Relaxed structures: TaMn2Si

In TaMn2Si, one Si atom in 8 was replaced by Zn, Ga or Ge. All runs used one cell of 32 atoms, in which the atoms and the lattice relaxed.

Zn substituting for Si in TaMn2Si (Fm-3m), 1 in 8, spin-polarized, relaxed in PBEsol:
{"group": "Fm-3m", "cell": {"a": 11.642}, "sites": [["Mn", "32f", 0.125, 0.125, 0.125], ["Mn", "32f", 0.1271, 0.1271, 0.3729], ["Si", "4a", 0, 0, 0], ["Si", "24d", 0, 0.25, 0.25], ["Ta", "8c", 0.25, 0.25, 0.25], ["Ta", "24e", 0, 0, 0.251], ["Zn", "4b", 0, 0, 0.5]]}

Zn substituting for Si in TaMn2Si (Fm-3m), 1 in 8, spin-polarized, relaxed in r2SCAN:
{"group": "Fm-3m", "cell": {"a": 11.692}, "sites": [["Mn", "32f", 0.1256, 0.1256, 0.1256], ["Mn", "32f", 0.1267, 0.1267, 0.3733], ["Si", "4a", 0, 0, 0], ["Si", "24d", 0, 0.25, 0.25], ["Ta", "8c", 0.25, 0.25, 0.25], ["Ta", "24e", 0, 0, 0.2497], ["Zn", "4b", 0, 0, 0.5]]}

Ga substituting for Si in TaMn2Si (Fm-3m), 1 in 8, spin-polarized, relaxed in PBEsol:
{"group": "Fm-3m", "cell": {"a": 11.642}, "sites": [["Ga", "4b", 0, 0, 0.5], ["Mn", "32f", 0.1249, 0.1249, 0.1249], ["Mn", "32f", 0.1267, 0.1267, 0.3733], ["Si", "4a", 0, 0, 0], ["Si", "24d", 0, 0.25, 0.25], ["Ta", "8c", 0.25, 0.25, 0.25], ["Ta", "24e", 0, 0, 0.2503]]}

Ga substituting for Si in TaMn2Si (Fm-3m), 1 in 8, spin-polarized, relaxed in r2SCAN:
{"group": "Fm-3m", "cell": {"a": 11.689}, "sites": [["Ga", "4b", 0, 0, 0.5], ["Mn", "32f", 0.1252, 0.1252, 0.1252], ["Mn", "32f", 0.1266, 0.1266, 0.3734], ["Si", "4a", 0, 0, 0], ["Si", "24d", 0, 0.25, 0.25], ["Ta", "8c", 0.25, 0.25, 0.25], ["Ta", "24e", 0, 0, 0.2498]]}

Ge substituting for Si in TaMn2Si (Fm-3m), 1 in 8, spin-polarized, relaxed in PBEsol:
{"group": "Fm-3m", "cell": {"a": 11.636}, "sites": [["Ge", "4b", 0, 0, 0.5], ["Mn", "32f", 0.1248, 0.1248, 0.1248], ["Mn", "32f", 0.1261, 0.1261, 0.3739], ["Si", "4a", 0, 0, 0], ["Si", "24d", 0, 0.25, 0.25], ["Ta", "8c", 0.25, 0.25, 0.25], ["Ta", "24e", 0, 0, 0.2496]]}

Ge substituting for Si in TaMn2Si (Fm-3m), 1 in 8, spin-polarized, relaxed in r2SCAN:
{"group": "Fm-3m", "cell": {"a": 11.679}, "sites": [["Ge", "4b", 0, 0, 0.5], ["Mn", "32f", 0.1248, 0.1248, 0.1248], ["Mn", "32f", 0.1262, 0.1262, 0.3738], ["Si", "4a", 0, 0, 0], ["Si", "24d", 0, 0.25, 0.25], ["Ta", "8c", 0.25, 0.25, 0.25], ["Ta", "24e", 0, 0, 0.2497]]}
